Crystal record: NiCoS2 (P-3m1)

NiCoS2 was built from PdPtTe2 (P-3m1; itself made from PdTe by substitution) by replacing Te by S, then replacing Pd by Ni, then replacing Pt by Co.

VASP relaxed the cell in PBEsol, with PBE PAW potentials (S, Co, Ni), a 500 eV cutoff, Gaussian smearing of 0.1 eV. That geometry also served for LAK (VASP). A copy was also relaxed with the machine-learned potential MACE-MPA-0.

Computing times, on virtual CPUs of a shared server
Method | k-points | One run
PBEsol (VASP) | 11×11×7 | 51 s on 1 CPU
LAK (VASP) | 11×11×7 | 8.4 min on 1 CPU
MACE-MPA-0 | n/a | under 1 s on 1 CPU
One run is the wall time to compute the 4-atom cell from scratch, at fixed geometry with those k-points, plus any analysis of its bands, orbitals and charges, which differs between methods.

The density of states is a broadened average over interpolated bands, and can be 20% or more from the value at the Fermi level itself. The properties listed below are for a state with no moment on Co or Ni. The formation energy's elemental references include the S8 molecule. The Fermi velocity is from interpolated bands, which at times puts it 10 to 20% too low.

Property | PBEsol | MACE-MPA-0 | LAK
Formation energy (eV/atom) | −0.405 | −0.272 | n/a
Volume per atom (Å³) | 12.36 | 13.08 | n/a
Bulk modulus (GPa) | n/a | 115 | n/a
Density of states at E_F (states/eV per atom) | 0.86 | n/a | 0.66
Mean Fermi velocity (10⁵ m/s) | 3.1 | n/a | 3.3

It has no band gap in PBEsol, and the states at the Fermi level are mainly Ni d and Co d.

At 0 K, MACE-MPA-0 finds no imaginary vibration in a supercell of 32 atoms.

The crystal is trigonal, P-3m1 (No. 164), with a = 3.360 Å, c = 5.057 Å. Its sites are Ni 1b (0, 0, 1/2); S 2d (1/3, 2/3, 0.236); Co 1a (0, 0, 0).